Relaxed structures: C4H12F4O2Se2Sn2

Hydrostatic pressure was applied to C4H12F4O2Se2Sn2. The atoms and the lattice relaxed at each pressure.

C4H12F4O2Se2Sn2 (P-1), at 0.5 GPa, relaxed in r2SCAN+D3(BJ):
{"group": "P-1", "cell": {"a": 5.601, "b": 7.503, "c": 7.76, "alpha": 74.8, "beta": 73.78, "gamma": 74.71}, "sites": [["C", "2i", 0.2508, 0.552, 0.7948], ["C", "2i", 0.3497, 0.2622, 0.4383], ["F", "2i", 0.0738, 0.1551, 0.9068], ["F", "2i", 0.4507, 0.832, 0.9739], ["H", "2i", 0.147, 0.2691, 0.4914], ["H", "2i", 0.1517, 0.6595, 0.8752], ["H", "2i", 0.2113, 0.414, 0.8664], ["H", "2i", 0.2155, 0.5902, 0.6575], ["H", "2i", 0.4399, 0.2783, 0.5389], ["H", "2i", 0.4423, 0.1354, 0.3836], ["O", "2i", 0.2685, 0.6575, 0.3413], ["Se", "2i", 0.3894, 0.4707, 0.2321], ["Sn", "2i", 0.1817, 0.9506, 0.173]]}

C4H12F4O2Se2Sn2 (P-1), at 0.5 GPa, relaxed in rVV10:
{"group": "P-1", "cell": {"a": 5.704, "b": 7.461, "c": 7.794, "alpha": 75.39, "beta": 72.72, "gamma": 75.24}, "sites": [["C", "2i", 0.2459, 0.558, 0.7935], ["C", "2i", 0.339, 0.2616, 0.4466], ["F", "2i", 0.0729, 0.1616, 0.9041], ["F", "2i", 0.4585, 0.8335, 0.963], ["H", "2i", 0.1362, 0.2771, 0.502], ["H", "2i", 0.15, 0.6601, 0.8832], ["H", "2i", 0.2044, 0.4171, 0.8565], ["H", "2i", 0.2127, 0.6052, 0.6562], ["H", "2i", 0.4211, 0.1312, 0.3926], ["H", "2i", 0.4325, 0.2759, 0.545], ["O", "2i", 0.2757, 0.6628, 0.3456], ["Se", "2i", 0.3931, 0.4689, 0.2349], ["Sn", "2i", 0.1833, 0.9575, 0.1709]]}

C4H12F4O2Se2Sn2 (P-1), at 0.5 GPa, relaxed in r2SCAN+D3(BJ)-ATM:
{"group": "P-1", "cell": {"a": 5.616, "b": 7.517, "c": 7.78, "alpha": 74.77, "beta": 73.8, "gamma": 74.68}, "sites": [["C", "2i", 0.2515, 0.5519, 0.7945], ["C", "2i", 0.3497, 0.263, 0.4378], ["F", "2i", 0.0729, 0.1552, 0.9072], ["F", "2i", 0.4503, 0.8322, 0.974], ["H", "2i", 0.1475, 0.27, 0.4906], ["H", "2i", 0.1528, 0.6593, 0.8745], ["H", "2i", 0.2118, 0.4142, 0.8661], ["H", "2i", 0.2164, 0.5901, 0.6575], ["H", "2i", 0.4397, 0.2788, 0.5382], ["H", "2i", 0.4419, 0.1363, 0.3833], ["O", "2i", 0.2689, 0.6576, 0.3407], ["Se", "2i", 0.3896, 0.4711, 0.232], ["Sn", "2i", 0.1818, 0.9504, 0.1724]]}

C4H12F4O2Se2Sn2 (P-1), at 1 GPa, relaxed in r2SCAN+D3(BJ):
{"group": "P-1", "cell": {"a": 5.531, "b": 7.46, "c": 7.687, "alpha": 75.05, "beta": 73.65, "gamma": 74.55}, "sites": [["C", "2i", 0.2464, 0.5516, 0.7957], ["C", "2i", 0.354, 0.2588, 0.4382], ["F", "2i", 0.0782, 0.1538, 0.9055], ["F", "2i", 0.453, 0.8302, 0.9749], ["H", "2i", 0.1445, 0.6584, 0.8787], ["H", "2i", 0.1494, 0.2618, 0.4907], ["H", "2i", 0.2089, 0.4122, 0.8661], ["H", "2i", 0.2106, 0.5909, 0.6574], ["H", "2i", 0.4415, 0.2772, 0.5408], ["H", "2i", 0.4546, 0.1326, 0.3815], ["O", "2i", 0.2654, 0.6567, 0.3442], ["Se", "2i", 0.3896, 0.4694, 0.2322], ["Sn", "2i", 0.1803, 0.9514, 0.1761]]}

C4H12F4O2Se2Sn2 (P-1), at 1 GPa, relaxed in rVV10:
{"group": "P-1", "cell": {"a": 5.64, "b": 7.424, "c": 7.724, "alpha": 75.65, "beta": 72.61, "gamma": 74.94}, "sites": [["C", "2i", 0.242, 0.5573, 0.7951], ["C", "2i", 0.3434, 0.2588, 0.4463], ["F", "2i", 0.0777, 0.1595, 0.9021], ["F", "2i", 0.4605, 0.8312, 0.9648], ["H", "2i", 0.1383, 0.2716, 0.5019], ["H", "2i", 0.1436, 0.6584, 0.8877], ["H", "2i", 0.2031, 0.4151, 0.8564], ["H", "2i", 0.2076, 0.6059, 0.6571], ["H", "2i", 0.4319, 0.1287, 0.39], ["H", "2i", 0.4358, 0.2749, 0.5461], ["O", "2i", 0.2724, 0.6625, 0.3488], ["Se", "2i", 0.3929, 0.4682, 0.2348], ["Sn", "2i", 0.1814, 0.9588, 0.1742]]}

C4H12F4O2Se2Sn2 (P-1), at 1 GPa, relaxed in r2SCAN+D3(BJ)-ATM:
{"group": "P-1", "cell": {"a": 5.544, "b": 7.469, "c": 7.705, "alpha": 75.02, "beta": 73.71, "gamma": 74.57}, "sites": [["C", "2i", 0.2471, 0.5518, 0.7955], ["C", "2i", 0.3537, 0.2593, 0.4378], ["F", "2i", 0.0772, 0.154, 0.906], ["F", "2i", 0.4527, 0.8306, 0.9749], ["H", "2i", 0.1458, 0.6587, 0.878], ["H", "2i", 0.1496, 0.2623, 0.49], ["H", "2i", 0.2092, 0.4127, 0.8659], ["H", "2i", 0.2113, 0.591, 0.6574], ["H", "2i", 0.441, 0.2777, 0.5403], ["H", "2i", 0.4538, 0.1331, 0.3815], ["O", "2i", 0.2661, 0.6568, 0.3435], ["Se", "2i", 0.3897, 0.4696, 0.2321], ["Sn", "2i", 0.1806, 0.9512, 0.1754]]}

C4H12F4O2Se2Sn2 (P-1), at 1.5 GPa, relaxed in r2SCAN+D3(BJ):
{"group": "P-1", "cell": {"a": 5.467, "b": 7.422, "c": 7.626, "alpha": 75.28, "beta": 73.58, "gamma": 74.41}, "sites": [["C", "2i", 0.2425, 0.5513, 0.7963], ["C", "2i", 0.3585, 0.2553, 0.4376], ["F", "2i", 0.0823, 0.1525, 0.9044], ["F", "2i", 0.4551, 0.8285, 0.9759], ["H", "2i", 0.1377, 0.6576, 0.8815], ["H", "2i", 0.1524, 0.2543, 0.4891], ["H", "2i", 0.2063, 0.5913, 0.6571], ["H", "2i", 0.2069, 0.4106, 0.8656], ["H", "2i", 0.4427, 0.2759, 0.5422], ["H", "2i", 0.4667, 0.1299, 0.3791], ["O", "2i", 0.2625, 0.6558, 0.3467], ["Se", "2i", 0.3898, 0.4681, 0.2321], ["Sn", "2i", 0.1792, 0.9519, 0.1788]]}

C4H12F4O2Se2Sn2 (P-1), at 1.5 GPa, relaxed in rVV10:
{"group": "P-1", "cell": {"a": 5.598, "b": 7.379, "c": 7.663, "alpha": 75.86, "beta": 72.51, "gamma": 74.79}, "sites": [["C", "2i", 0.2407, 0.5568, 0.7966], ["C", "2i", 0.3452, 0.2568, 0.4471], ["F", "2i", 0.0814, 0.1581, 0.9001], ["F", "2i", 0.4615, 0.8297, 0.9659], ["H", "2i", 0.1387, 0.2685, 0.5036], ["H", "2i", 0.1411, 0.6573, 0.8916], ["H", "2i", 0.2036, 0.4133, 0.8568], ["H", "2i", 0.2049, 0.6066, 0.6582], ["H", "2i", 0.4368, 0.1264, 0.3893], ["H", "2i", 0.4378, 0.274, 0.5473], ["O", "2i", 0.2697, 0.6631, 0.3513], ["Se", "2i", 0.3915, 0.4677, 0.2351], ["Sn", "2i", 0.1797, 0.9607, 0.1765]]}

C4H12F4O2Se2Sn2 (P-1), at 1.5 GPa, relaxed in r2SCAN+D3(BJ)-ATM:
{"group": "P-1", "cell": {"a": 5.482, "b": 7.431, "c": 7.644, "alpha": 75.23, "beta": 73.62, "gamma": 74.45}, "sites": [["C", "2i", 0.2434, 0.5515, 0.7962], ["C", "2i", 0.3577, 0.2559, 0.4374], ["F", "2i", 0.0812, 0.1528, 0.9049], ["F", "2i", 0.4547, 0.8289, 0.9757], ["H", "2i", 0.1395, 0.6579, 0.8808], ["H", "2i", 0.1523, 0.2549, 0.4886], ["H", "2i", 0.2072, 0.4112, 0.8656], ["H", "2i", 0.2073, 0.5915, 0.6572], ["H", "2i", 0.4416, 0.2766, 0.5419], ["H", "2i", 0.4656, 0.1306, 0.3794], ["O", "2i", 0.2632, 0.6559, 0.3459], ["Se", "2i", 0.3897, 0.4684, 0.2321], ["Sn", "2i", 0.1795, 0.9517, 0.1781]]}

C4H12F4O2Se2Sn2 (P-1), at 2 GPa, relaxed in r2SCAN+D3(BJ):
{"group": "P-1", "cell": {"a": 5.404, "b": 7.388, "c": 7.575, "alpha": 75.36, "beta": 73.59, "gamma": 74.42}, "sites": [["C", "2i", 0.2396, 0.5521, 0.7965], ["C", "2i", 0.362, 0.251, 0.4368], ["F", "2i", 0.0861, 0.1516, 0.9035], ["F", "2i", 0.4567, 0.8271, 0.9766], ["H", "2i", 0.1332, 0.6584, 0.8827], ["H", "2i", 0.1561, 0.2417, 0.4839], ["H", "2i", 0.2033, 0.5926, 0.6562], ["H", "2i", 0.2043, 0.4106, 0.8654], ["H", "2i", 0.4366, 0.2758, 0.5455], ["H", "2i", 0.484, 0.1278, 0.3775], ["O", "2i", 0.2601, 0.6541, 0.3488], ["Se", "2i", 0.389, 0.4666, 0.2321], ["Sn", "2i", 0.1788, 0.9517, 0.1813]]}

C4H12F4O2Se2Sn2 (P-1), at 2 GPa, relaxed in rVV10:
{"group": "P-1", "cell": {"a": 5.529, "b": 7.357, "c": 7.623, "alpha": 76.25, "beta": 72.4, "gamma": 74.32}, "sites": [["C", "2i", 0.2361, 0.5548, 0.7978], ["C", "2i", 0.3537, 0.2535, 0.4434], ["F", "2i", 0.0867, 0.1549, 0.8983], ["F", "2i", 0.4643, 0.8261, 0.9691], ["H", "2i", 0.1323, 0.6543, 0.8955], ["H", "2i", 0.1455, 0.2586, 0.4984], ["H", "2i", 0.1992, 0.6058, 0.6592], ["H", "2i", 0.2026, 0.4102, 0.8555], ["H", "2i", 0.4412, 0.2736, 0.5463], ["H", "2i", 0.4579, 0.1249, 0.3821], ["O", "2i", 0.2647, 0.6629, 0.3546], ["Se", "2i", 0.3917, 0.4678, 0.2346], ["Sn", "2i", 0.1776, 0.9612, 0.1799]]}
